Relaxed structures: Cu

Films of Cu with (0001) faces were cut to different thicknesses. Each has the bulk's composition, and bare surfaces. The in-plane lattice was held at the bulk's, and all atoms relaxed.

The (0001) surface of Cu (P63/mmc), 8.4 Å film, relaxed in PBE (GPAW) (doubtful):
4
Lattice="2.5774 0 0 -1.2887 2.2321 0 0 0 19.3085" pbc="T T F"
Cu 1.289 0.744 6.521
Cu 0 1.488 8.609
Cu 1.289 0.744 10.699
Cu 0 1.488 12.788

The (0001) surface of Cu (P63/mmc), 10.5 Å film, relaxed in PBE (GPAW):
5
Lattice="2.5774 0 0 -1.2887 2.2321 0 0 0 21.4113" pbc="T T F"
Cu 1.289 0.744 6.514
Cu 0 1.488 8.608
Cu 1.289 0.744 10.706
Cu 0 1.488 12.803
Cu 1.289 0.744 14.898

The (0001) surface of Cu (P63/mmc), 12.6 Å film, relaxed in PBE (GPAW):
6
Lattice="2.5774 0 0 -1.2887 2.2321 0 0 0 23.5141" pbc="T T F"
Cu 1.289 0.744 6.52
Cu 0 1.488 8.608
Cu 1.289 0.744 10.706
Cu 0 1.488 12.808
Cu 1.289 0.744 14.906
Cu 0 1.488 16.994
